Relaxed structures: SiO2

In SiO2, one Si atom in 8 (site 1 of 2) was replaced by Ge or Yb. All runs used one cell of 24 atoms, in which the atoms and the lattice relaxed.

SiO2 (C2/c), relaxed in r2SCAN+D3(BJ)-ATM (our DFT code):
{"group": "C2/c", "cell": {"a": 7.122, "b": 12.371, "c": 7.107, "beta": 119.41}, "sites": [["O", "4d", 0.25, 0.25, 0.5], ["O", "4e", 0, 0.3645, 0.75], ["O", "8f", 0.0757, 0.1248, 0.063], ["O", "8f", 0.2059, 0.4618, 0.4756], ["O", "8f", 0.2362, 0.353, 0.1725], ["Si", "8f", 0.1825, 0.1412, 0.5721], ["Si", "8f", 0.2156, 0.4078, 0.9581]]}

SiO2 (C2/c), relaxed in LC-ωPBE (our DFT code):
{"group": "C2/c", "cell": {"a": 7.169, "b": 12.413, "c": 7.155, "beta": 119.69}, "sites": [["O", "4c", 0.25, 0.25, 0], ["O", "4e", 0, 0.3676, 0.25], ["O", "8f", 0.0757, 0.127, 0.5576], ["O", "8f", 0.2126, 0.4618, 0.9779], ["O", "8f", 0.2334, 0.3546, 0.6721], ["Si", "8f", 0.1819, 0.1418, 0.0728], ["Si", "8f", 0.2164, 0.4083, 0.4595]]}

SiO2 (C2/c), relaxed in optB88-vdW (SIESTA):
{"group": "C2/c", "cell": {"a": 7.101, "b": 12.477, "c": 7.106, "beta": 118.7}, "sites": [["O", "4d", 0.25, 0.25, 0.5], ["O", "4e", 0, 0.3587, 0.75], ["O", "8f", 0.0763, 0.1198, 0.0752], ["O", "8f", 0.1921, 0.4615, 0.4728], ["O", "8f", 0.2413, 0.3492, 0.173], ["Si", "8f", 0.1833, 0.1394, 0.5708], ["Si", "8f", 0.2138, 0.4076, 0.9557]]}

Ge substituting for Si (site 1 of 2) in SiO2 (C2/c), 1 in 8, relaxed in r2SCAN (our DFT code):
24
Lattice="3.5487 0.0316 -6.2337 -7.2008 -0.0284 0.0041 -3.5759 6.2413 -0.0155" pbc="T T T"
O -1.77 3.204 -6.236
O -1.513 0.432 -6.128
Si -5.295 5.069 -5.994
O 0.328 4.761 -5.885
Ge -2.58 1.765 -5.8
O 1.099 1.882 -5.151
O -4.513 4.547 -4.678
O -2.942 1.831 -4.111
Si 0.72 1.785 -3.582
O -2.152 4.672 -3.477
Si -3.704 5.115 -3.396
O -0.235 0.493 -3.344
O -0.03 3.135 -3.161
O -7.043 5.744 -2.951
Si -3.583 1.118 -2.818
O -5.139 1.553 -2.696
Si -7.969 4.44 -2.664
O -4.34 4.493 -2.052
O -2.78 1.643 -1.521
O -8.245 4.323 -1.074
O -7.565 1.52 -0.512
Si -4.61 4.523 -0.46
Si -1.914 1.142 -0.258
O -5.588 5.773 -0.113

Ge substituting for Si (site 1 of 2) in SiO2 (C2/c), 1 in 8, relaxed in PBEsol (our DFT code):
24
Lattice="3.5629 0.0304 -6.2518 -7.2274 -0.0271 0.0054 -3.5903 6.2622 -0.0142" pbc="T T T"
O -1.775 3.211 -6.251
O -1.508 0.439 -6.148
Si -5.316 5.09 -6.009
O 0.327 4.778 -5.894
Ge -2.593 1.767 -5.815
O 1.111 1.896 -5.166
O -4.531 4.56 -4.689
O -2.953 1.849 -4.117
Si 0.726 1.79 -3.592
O -2.161 4.685 -3.492
O -0.241 0.499 -3.354
Si -3.718 5.135 -3.405
O -0.03 3.146 -3.171
O -7.064 5.76 -2.964
Si -3.597 1.119 -2.825
O -5.159 1.558 -2.693
Si -8.001 4.455 -2.669
O -4.36 4.506 -2.059
O -2.79 1.649 -1.523
O -8.275 4.333 -1.072
O -7.591 1.523 -0.527
Si -4.628 4.539 -0.46
Si -1.919 1.141 -0.257
O -5.617 5.787 -0.104

Ge substituting for Si (site 1 of 2) in SiO2 (C2/c), 1 in 8, relaxed in r2SCAN+D3(BJ)-ATM (our DFT code):
24
Lattice="3.5259 0.0298 -6.2134 -7.1726 -0.0265 -0.0061 -3.5635 6.2283 -0.0196" pbc="T T T"
O -1.773 3.196 -6.219
O -1.499 0.428 -6.109
Si -5.285 5.054 -5.981
O 0.307 4.766 -5.854
Ge -2.576 1.754 -5.793
O 1.1 1.883 -5.134
O -4.503 4.522 -4.672
O -2.948 1.835 -4.108
Si 0.709 1.776 -3.57
O -2.14 4.678 -3.486
Si -3.696 5.102 -3.396
O -0.256 0.491 -3.344
O -0.035 3.129 -3.155
O -7.003 5.735 -2.942
Si -3.573 1.12 -2.811
O -5.132 1.536 -2.683
Si -7.939 4.435 -2.67
O -4.315 4.476 -2.05
O -2.772 1.659 -1.521
O -8.228 4.306 -1.085
O -7.527 1.503 -0.536
Si -4.597 4.518 -0.462
Si -1.907 1.142 -0.265
O -5.586 5.762 -0.129

Ge substituting for Si (site 1 of 2) in SiO2 (C2/c), 1 in 8, relaxed in HSE06 (our DFT code):
24
Lattice="3.5954 0.0367 -6.264 -7.2506 -0.034 0.0298 -3.5958 6.2539 -0.0051" pbc="T T T"
O -1.552 0.44 -6.156
Si -5.305 5.088 -6.005
O 0.381 4.73 -5.943
Ge -2.586 1.788 -5.8
O 1.091 1.871 -5.174
O -4.52 4.596 -4.68
O -2.92 1.814 -4.106
Si 0.746 1.798 -3.598
O -2.176 4.643 -3.446
Si -3.713 5.131 -3.383
O -0.18 0.496 -3.326
O -0.018 3.142 -3.167
O -7.123 5.751 -2.969
Si -3.597 1.111 -2.826
O -5.14 1.589 -2.719
Si -8.019 4.437 -2.643
O -4.385 4.519 -2.052
O -2.794 1.597 -1.515
O -8.261 4.355 -1.047
Si -4.624 4.521 -0.455
O -7.641 1.564 -0.445
Si -1.925 1.137 -0.24
O -5.569 5.782 -0.072
O -5.353 3.179 0.01

Ge substituting for Si (site 1 of 2) in SiO2 (C2/c), 1 in 8, relaxed in LC-ωPBE (our DFT code):
24
Lattice="3.5693 0.0334 -6.2487 -7.2232 -0.0302 0.0153 -3.5855 6.2491 -0.0108" pbc="T T T"
O -1.54 0.435 -6.137
Si -5.303 5.081 -5.999
O 0.348 4.753 -5.914
Ge -2.58 1.778 -5.803
O 1.095 1.873 -5.163
O -4.518 4.576 -4.679
O -2.938 1.809 -4.119
Si 0.732 1.792 -3.591
O -2.162 4.664 -3.461
Si -3.708 5.124 -3.391
O -0.205 0.493 -3.339
O -0.024 3.139 -3.162
O -7.082 5.75 -2.951
Si -3.587 1.115 -2.824
O -5.137 1.567 -2.714
Si -7.992 4.44 -2.654
O -4.353 4.511 -2.05
O -2.78 1.622 -1.523
O -8.261 4.344 -1.063
O -7.597 1.534 -0.468
Si -4.619 4.525 -0.457
Si -1.918 1.141 -0.252
O -5.58 5.781 -0.101
O -5.338 3.178 0.001

Ge substituting for Si (site 1 of 2) in SiO2 (C2/c), 1 in 8, relaxed in optB88-vdW (SIESTA):
24
Lattice="3.4736 0.0199 -6.2356 -7.1451 -0.0122 -0.0508 -3.5626 6.283 -0.039" pbc="T T T"
O -1.79 3.21 -6.226
O -1.423 0.436 -6.146
Si -5.3 5.099 -6.047
Ge -2.61 1.727 -5.849
O 0.226 4.885 -5.836
O 1.123 1.921 -5.149
O -4.529 4.492 -4.733
O -3 1.941 -4.14
Si 0.667 1.762 -3.579
O -2.128 4.791 -3.587
Si -3.726 5.14 -3.455
O -0.376 0.496 -3.386
O -0.06 3.158 -3.199
O -6.915 5.796 -2.997
Si -3.579 1.144 -2.835
O -5.179 1.493 -2.655
Si -7.922 4.507 -2.749
O -4.306 4.451 -2.092
O -2.787 1.754 -1.535
O -8.233 4.308 -1.148
O -7.469 1.466 -0.688
Si -4.607 4.571 -0.485
Si -1.911 1.15 -0.293
O -5.666 5.803 -0.186

Yb substituting for Si (site 1 of 2) in SiO2 (C2/c), 1 in 8, spin-polarized, relaxed in r2SCAN (our DFT code):
24
Lattice="4.0468 0.3966 -6.5086 -7.6913 -0.3769 0.2984 -3.5231 6.1549 -0.0584" pbc="T T T"
Si -5.043 5.112 -6.168
O -1.755 0.529 -6.022
Yb -2.598 2.383 -5.683
O 1.285 1.888 -5.25
O -4.144 4.537 -4.906
O -3.191 1.823 -3.805
Si 0.923 1.826 -3.69
O -1.972 4.604 -3.524
Si -3.516 5.102 -3.502
O -0.062 0.563 -3.403
O 0.173 3.191 -3.311
O -7.316 5.47 -3.127
Si -3.871 0.911 -2.695
Si -8.171 4.208 -2.579
O -5.449 1.267 -2.489
O -4.288 4.487 -2.231
O -3.156 1.179 -1.28
O -8.212 4.309 -0.965
Si -4.333 4.392 -0.602
Si -2.055 1.084 -0.126
O -8.438 1.594 -0.145
O -5.204 3.185 -0.058
O -2.813 4.31 -0.034
O -5.028 5.732 -0.016

Yb substituting for Si (site 1 of 2) in SiO2 (C2/c), 1 in 8, spin-polarized, relaxed in PBEsol (our DFT code):
24
Lattice="4.0833 0.4039 -6.5318 -7.7455 -0.3867 0.3086 -3.5414 6.184 -0.0554" pbc="T T T"
O 1.252 4.729 -6.537
Si -5.07 5.127 -6.172
O -1.763 0.524 -6.053
Yb -2.605 2.38 -5.733
O 1.261 1.89 -5.281
O -4.167 4.564 -4.903
O -3.191 1.797 -3.837
Si 0.937 1.835 -3.707
O -1.974 4.612 -3.542
Si -3.519 5.127 -3.503
O -0.044 0.567 -3.389
O 0.185 3.202 -3.307
O -7.362 5.478 -3.122
Si -3.889 0.899 -2.711
Si -8.228 4.213 -2.571
O -5.468 1.281 -2.505
O -4.293 4.505 -2.228
O -3.166 1.195 -1.298
O -8.272 4.317 -0.952
Si -4.351 4.427 -0.593
Si -2.065 1.103 -0.126
O -8.523 1.641 -0.103
O -5.246 3.223 -0.046
O -5.051 5.772 -0.014

Yb substituting for Si (site 1 of 2) in SiO2 (C2/c), 1 in 8, spin-polarized, relaxed in r2SCAN+D3(BJ)-ATM (our DFT code):
24
Lattice="4.0235 0.3948 -6.4868 -7.6613 -0.3793 0.2882 -3.5068 6.1363 -0.0601" pbc="T T T"
Si -5.021 5.096 -6.16
O -1.764 0.526 -5.989
Yb -2.605 2.383 -5.668
O 1.284 1.88 -5.228
O -4.124 4.511 -4.903
O -3.199 1.846 -3.787
Si 0.907 1.814 -3.673
O -1.966 4.605 -3.508
Si -3.513 5.082 -3.495
O -0.093 0.561 -3.395
O 0.17 3.184 -3.301
O -7.273 5.457 -3.152
Si -3.863 0.908 -2.69
Si -8.131 4.204 -2.588
O -5.445 1.237 -2.47
O -4.291 4.46 -2.233
O -3.15 1.161 -1.274
O -8.152 4.319 -0.975
Si -4.312 4.369 -0.605
O -8.404 1.589 -0.173
Si -2.042 1.076 -0.128
O -5.172 3.16 -0.053
O -2.786 4.283 -0.057
O -4.995 5.709 -0.011
